Relaxed structures: W3Mo3Al2

In W3Mo3Al2, every W atom was replaced by Ti or Nb. Each began in the structure of W3Mo3Al2, and the atoms and the lattice relaxed within its symmetry.

W3Mo3Al2 (Pmm2), relaxed in r2SCAN+D3(BJ)+SOC:
{"group": "Pmm2", "cell": {"a": 4.902, "b": 4.974, "c": 4.941}, "sites": [["Al", "1b", 0, 0.5, 0.2511], ["Al", "1c", 0.5, 0, 0.7479], ["Mo", "1a", 0, 0, 0.4997], ["Mo", "2f", 0.2501, 0.5, 0.7509], ["W", "1a", 0, 0, 0.0004], ["W", "2h", 0.5, 0.2498, 0.2482]]}

Ti3Mo3Al2 (Pmm2), relaxed in PBEsol:
{"group": "Pmm2", "cell": {"a": 4.981, "b": 4.99, "c": 4.938}, "sites": [["Al", "1b", 0, 0.5, 0.2482], ["Al", "1c", 0.5, 0, 0.7514], ["Mo", "1a", 0, 0, 0.501], ["Mo", "2f", 0.2552, 0.5, 0.7418], ["Ti", "1a", 0, 0, 0.9997], ["Ti", "2h", 0.5, 0.2509, 0.2568]]}

Ti3Mo3Al2 (Pmm2), relaxed in r2SCAN+D3(BJ)+SOC:
{"group": "Pmm2", "cell": {"a": 4.985, "b": 5.009, "c": 4.933}, "sites": [["Al", "1b", 0, 0.5, 0.2488], ["Al", "1c", 0.5, 0, 0.751], ["Mo", "1a", 0, 0, 0.5004], ["Mo", "2f", 0.2572, 0.5, 0.7426], ["Ti", "1a", 0, 0, 0.9992], ["Ti", "2h", 0.5, 0.2512, 0.2564]]}

Nb3Mo3Al2 (Pmm2), relaxed in r2SCAN+D3(BJ)+SOC:
{"group": "Pmm2", "cell": {"a": 5.034, "b": 5.043, "c": 5.031}, "sites": [["Al", "1b", 0, 0.5, 0.2523], ["Al", "1c", 0.5, 0, 0.7464], ["Mo", "1a", 0, 0, 0.4993], ["Mo", "2h", 0.5, 0.2509, 0.251], ["Nb", "1a", 0, 0, 0.0029], ["Nb", "2f", 0.2529, 0.5, 0.7497]]}

Ti3Mo3Al2 (Pmm2), held on the lattice of W3Mo3Al2, relaxed in r2SCAN:
{"group": "Pmm2", "cell": {"a": 4.925, "b": 4.991, "c": 4.959}, "sites": [["Al", "1b", 0, 0.5, 0.2485], ["Al", "1c", 0.5, 0, 0.7517], ["Mo", "1a", 0, 0, 0.498], ["Mo", "2f", 0.2551, 0.5, 0.7424], ["Ti", "1a", 0, 0, 0.0007], ["Ti", "2h", 0.5, 0.2491, 0.2569]]}

Ti3Mo3Al2 (Pmm2), held on the lattice of W3Mo3Al2, relaxed in PBEsol:
{"group": "Pmm2", "cell": {"a": 4.903, "b": 4.97, "c": 4.938}, "sites": [["Al", "1b", 0, 0.5, 0.2478], ["Al", "1c", 0.5, 0, 0.752], ["Mo", "1a", 0, 0, 0.4981], ["Mo", "2f", 0.2537, 0.5, 0.7422], ["Ti", "1a", 0, 0, 0.0016], ["Ti", "2h", 0.5, 0.2488, 0.2568]]}

Ti3Mo3Al2 (Pmm2), held on the lattice of W3Mo3Al2, relaxed in r2SCAN+D3(BJ)+SOC:
{"group": "Pmm2", "cell": {"a": 4.901, "b": 4.974, "c": 4.941}, "sites": [["Al", "1b", 0, 0.5, 0.2483], ["Al", "1c", 0.5, 0, 0.7518], ["Mo", "1a", 0, 0, 0.4976], ["Mo", "2f", 0.2547, 0.5, 0.7428], ["Ti", "1a", 0, 0, 0.001], ["Ti", "2h", 0.5, 0.2488, 0.2566]]}
